Relaxed structures: Nb2W8Mo

Films of Nb2W8Mo were cut with (001) or (100) faces. Each has the bulk's composition, and bare surfaces. Indices refer to the conventional cell of the ordered crystal (C2/m). The in-plane lattice was held at the bulk's, and all atoms relaxed.

The (100) surface of Nb2W8Mo (C2/m), 15.6 Å film, relaxed in r2SCAN:
22
Lattice="3.181 0 0 0 7.1301 0 0 0 27.8976" pbc="T T F"
Nb 0 5.77 6.584
W 1.59 0.713 7.291
W 0 2.79 7.925
W 1.59 4.973 8.592
W 0 0 9.335
Mo 1.59 2.157 10.02
W 0 4.288 10.718
W 1.59 6.428 11.427
W 0 1.446 12.127
W 1.59 3.545 12.864
Nb 0 5.677 13.579
Nb 1.59 0.722 14.319
W 0 2.855 15.033
W 1.59 4.954 15.771
W 0 7.102 16.47
W 1.59 2.111 17.18
Mo 0 4.242 17.877
W 1.59 6.4 18.563
W 0 1.426 19.306
W 1.59 3.61 19.972
W 0 5.686 20.607
Nb 1.59 0.629 21.314

The (100) surface of Nb2W8Mo (C2/m), 15.6 Å film, relaxed in PBEsol:
22
Lattice="3.1627 0 0 0 7.0903 0 0 0 27.8976" pbc="T T F"
Nb 0 5.724 6.632
W 1.581 0.703 7.316
W 0 2.771 7.952
W 1.581 4.94 8.625
W 0 7.089 9.357
Mo 1.581 2.143 10.04
W 0 4.264 10.737
W 1.581 6.393 11.445
W 0 1.438 12.137
W 1.581 3.528 12.871
Nb 0 5.649 13.583
Nb 1.581 0.715 14.315
W 0 2.835 15.026
W 1.581 4.926 15.761
W 0 7.061 16.453
W 1.581 2.1 17.16
Mo 0 4.22 17.858
W 1.581 6.365 18.541
W 0 1.423 19.272
W 1.581 3.592 19.946
W 0 5.661 20.581
Nb 1.581 0.639 21.265
